BaGd2Se4 (Pnma)

The starting structure is Materials Project mp-1194410.

Method
VASP relaxed the atoms and the lattice in PBE+U, with PBE PAW potentials (Se, Ba_sv_GW, Gd), a 520 eV cutoff, Gaussian smearing of 0.05 eV, U = 6 eV on Gd f and 2×5×2 k-points along the computed cell's own vectors. The spins are collinear and spin–orbit coupling is left out, so no moment has an orbital part. An atom's moment is the part within a sphere round it, so the atoms' moments needn't add up to the cell's. In a test, a search of spin orders like the one below ended with antiparallel spins for three in four known antiferromagnets, and with parallel ones for seven in eight ferromagnets.

Computing times, on virtual CPUs of a shared Intel Xeon server
Method | k-points | Work | Runs | Total CPU time
PBE+U (VASP) | 2×5×2 | 1 cell of 28 atoms, relaxed | 5 | 31 h
A total includes any relaxation, mostly from another method's geometry, and further runs for band edges, spin states, other properties or references, whose cells and meshes can differ.

The PBE+U formation energy is against the pure elements, each relaxed by the same method. It includes the fitted corrections of Wang et al. (2021) that the Materials Project uses: −0.472 eV for each Se. In a test on known compounds, such values lay typically 0.05 eV per atom from measured enthalpies, and over 0.18 in one case of ten. It doesn't show whether the crystal is stable against other compounds.

Structure
The crystal is orthorhombic (Pnma). Its 28-atom cell in fractional coordinates:
a, b, c = 12.893, 4.262, 15.347 Å; α, β, γ = 90°, 90°, 90°
Se 0.707 0.25 0.3324
Se 0.207 0.25 0.1676
Se 0.293 0.75 0.6676
Se 0.793 0.75 0.8324
Se 0.628 0.25 0.0254
Se 0.128 0.25 0.4746
Se 0.372 0.75 0.9746
Se 0.872 0.75 0.5254
Se 0.0232 0.25 0.7167
Se 0.5232 0.25 0.7833
Se 0.9768 0.75 0.2833
Se 0.4768 0.75 0.2167
Se 0.9155 0.25 0.0782
Se 0.4155 0.25 0.4218
Se 0.0845 0.75 0.9218
Se 0.5845 0.75 0.5782
Ba 0.2587 0.25 0.8364
Ba 0.7587 0.25 0.6636
Ba 0.7413 0.75 0.1636
Ba 0.2413 0.75 0.3364
Gd 0.9333 0.25 0.8914
Gd 0.4333 0.25 0.6086
Gd 0.0667 0.75 0.1086
Gd 0.5667 0.75 0.3914
Gd 0.9207 0.25 0.3996
Gd 0.4207 0.25 0.1004
Gd 0.0793 0.75 0.6004
Gd 0.5793 0.75 0.8996

Spin moments in μB, in the same order of atoms:
PBE+U: 0.01 0.01 −0.01 −0.01 0.01 0.01 −0.01 −0.01 0.02 0.02 −0.02 −0.02 0.01 0.01 −0.01 −0.01 0.00 0.00 0.00 0.00 6.87 6.87 −6.87 −6.87 6.87 6.87 −6.87 −6.87

Results
Net spin moment of the 28-atom cell: PBE+U gives 0.00 μB
Formation energy: PBE+U gives −2.240 eV/atom
Volume: PBE+U gives 30.12 Å³ per atom

In PBE+U the state given has antiparallel spins that cancel, and a gap at the computed k-points. Its spins started with sizes of 7 μB on Gd. The crystal was first relaxed from a start with parallel spins, and two other patterns of signs were then tried at that geometry. The lower lay 1 meV per atom of Gd below the first state, so it was relaxed in its turn and is the one given. The first had parallel spins, with a net moment of 56.00 μB for this cell. So small a difference leaves the true order open. The relaxation kept the symmetry of the atoms and their starting spins. Any distortions of under 0.02 Å were then averaged out.